Relaxed structures: TaVC

In TaVC, one C atom in 9 was replaced by N or Cl. All runs used one cell of 27 atoms, in which the atoms and the lattice relaxed.

Cl substituting for C in TaVC (P3m1), 1 in 9, relaxed in PBE (Quantum ESPRESSO):
{"group": "R3m", "cell": {"a": 9.18, "c": 14.242}, "sites": [["C", "3a", 0, 0, 0.3372], ["C", "3a", 0, 0, 0.6697], ["C", "18c", 0.0001, 0.3351, 0.0042], ["Cl", "3a", 0, 0, 0.0167], ["Ta", "9b", 0.1006, 0.5503, 0.5772], ["Ta", "9b", 0.11, 0.555, 0.9148], ["Ta", "9b", 0.1108, 0.2217, 0.5791], ["V", "9b", 0.2088, 0.4177, 0.7532], ["V", "9b", 0.2204, 0.1102, 0.4133], ["V", "9b", 0.2211, 0.1106, 0.746]]}
